Relaxed structures: Ba2ZrSnO6

A uniaxial stress strained Ba2ZrSnO6 along [111]. Positive strain is tensile. The atoms and the rest of the lattice relaxed, so that the only stress is the imposed one.

Ba2ZrSnO6 (Fm-3m), -1.5% uniaxial strain along [111], relaxed in PBE (Quantum ESPRESSO):
{"group": "R-3m", "cell": {"a": 5.967, "c": 14.342}, "sites": [["Ba", "6c", 0, 0, 0.2503], ["O", "18h", 0.0006, 0.5003, 0.2498], ["Sn", "3b", 0, 0, 0.5], ["Zr", "3a", 0, 0, 0]]}

Ba2ZrSnO6 (Fm-3m), -0.75% uniaxial strain along [111], relaxed in PBE (Quantum ESPRESSO):
{"group": "R-3m", "cell": {"a": 5.955, "c": 14.451}, "sites": [["Ba", "6c", 0, 0, 0.2501], ["O", "18h", 0.0006, 0.5003, 0.2498], ["Sn", "3b", 0, 0, 0.5], ["Zr", "3a", 0, 0, 0]]}

Ba2ZrSnO6 (Fm-3m), +0.75% uniaxial strain along [111], relaxed in PBE (Quantum ESPRESSO):
{"group": "R-3m", "cell": {"a": 5.933, "c": 14.669}, "sites": [["Ba", "6c", 0, 0, 0.2499], ["O", "18h", 0.0006, 0.5003, 0.2499], ["Sn", "3b", 0, 0, 0.5], ["Zr", "3a", 0, 0, 0]]}

Ba2ZrSnO6 (Fm-3m), +1.5% uniaxial strain along [111], relaxed in PBE (Quantum ESPRESSO):
{"group": "R-3m", "cell": {"a": 5.922, "c": 14.778}, "sites": [["Ba", "6c", 0, 0, 0.2497], ["O", "18h", 0.0005, 0.5003, 0.2499], ["Sn", "3b", 0, 0, 0.5], ["Zr", "3a", 0, 0, 0]]}

Ba2ZrSnO6 (Fm-3m), +1.5% uniaxial strain along [111], other dimensions held, relaxed in PBE (Quantum ESPRESSO):
{"group": "R-3m", "cell": {"a": 5.944, "c": 14.778}, "sites": [["Ba", "6c", 0, 0, 0.2498], ["O", "18h", 0.0005, 0.5002, 0.2499], ["Sn", "3b", 0, 0, 0.5], ["Zr", "3a", 0, 0, 0]]}
